Computed properties of Cu4MnTeSe3 (Cm)

This crystal was built from Cu4MnSe4 (I-42m) by replacing 25% of the Se by Te in an ordered pattern.

r2SCAN: meta-GGA DFT (VASP), gave the structure
PBEsol: plane-wave DFT (VASP), relaxed for itself
PET-OMat-S: machine-learned potential, relaxed for itself

Computing times, on virtual CPUs of a shared Intel Xeon server
Method | k-points | One run
r2SCAN (VASP) | 7×7×7 | not given
PBEsol (VASP) | 7×7×7 | not given
HSE06 (VASP) | 4×4×4 | not given
PET-OMat-S | n/a | under 1 s on 1 CPU
PBEsol+DMFT (w2dynamics) | 6×6×6 | 5.1 min on 16 CPUs
One run is the wall time to compute the 9-atom cell from scratch, at fixed geometry with those k-points, plus any analysis of its bands, orbitals and charges, which differs between methods. DMFT's k-points and times are for primitive cells, which can have fewer atoms, and one run covers its bands and all the iterations of its loop.

r2SCAN tends to overstate a metal's moments. The formation energy's elemental references include antiferromagnetic fcc Mn. The density of states is a broadened average over interpolated bands, and can be 20% or more from the value at the Fermi level itself. The spins were started parallel, and another order may lie lower.

The crystal is monoclinic (Cm). Its primitive cell in fractional coordinates:
a, b, c = 6.954, 7.066, 6.98 Å; α, β, γ = 132.58°, 132.17°, 70°
Mn 0.9982 0.0032 0
Cu 0.9948 0.5047 0.4878
Cu 0.507 0.0169 0.5122
Cu 0.254 0.2158 0
Cu 0.7429 0.77 0
Te 0.1326 0.6052 0
Se 0.3822 0.3831 0.5143
Se 0.6206 0.1325 0
Se 0.8679 0.8688 0.4857

At 0 K, PET-OMat-S finds no imaginary vibration in a supercell of 72 atoms. Its r2SCAN energy of mixing from Cu4MnSe4 and Cu4MnTe4 in the I-42m structure is +4 meV/atom.

Formation energy (eV/atom): r2SCAN gives −0.309, PBEsol gives −0.163, PET-OMat-S gives −0.193
Spin moment per atom (μB): r2SCAN gives 0.37, PBEsol gives 0.33
Volume per atom (Å³): r2SCAN gives 20.36, PBEsol gives 19.55, PET-OMat-S gives 20.69
Bulk modulus (GPa): PET-OMat-S gives 59
Density of states within 0.4 eV of E_F (states/eV per atom): r2SCAN gives 0.47, PBEsol gives 0.41

It has no band gap in r2SCAN, and the states at the Fermi level are mainly Cu d and Se p. Dynamical mean-field theory (PBEsol+DMFT in w2dynamics; U = 6 eV and J = 0.76 eV on Mn d; a static U of 3 eV on Se p and 2 eV on Te p) describes the paramagnet at 600 K. Such results depend on U and J, and some true Mott insulators stay metals. The paramagnet is a metal whose carriers scatter off the localised d electrons of Mn, so no mass enhancement is given. It has unscreened d moments of up to 3.8 μB.